Relaxed structures: Cu5NiSn2

In Cu5NiSn2, every Ni atom was replaced by Co or Ag. Each began in the structure of Cu5NiSn2, and the atoms and the lattice relaxed within its symmetry.

Cu5AgSn2 (Pmm2), held on the lattice of Cu5NiSn2, relaxed in PBE:
{"group": "Pmm2", "cell": {"a": 4.338, "b": 5.412, "c": 4.862}, "sites": [["Ag", "1c", 0.5, 0, 0.3045], ["Cu", "1b", 0, 0.5, 0.6872], ["Cu", "2g", 0, 0.2629, 0.1516], ["Cu", "2h", 0.5, 0.2626, 0.8394], ["Sn", "1a", 0, 0, 0.6803], ["Sn", "1d", 0.5, 0.5, 0.3461]]}
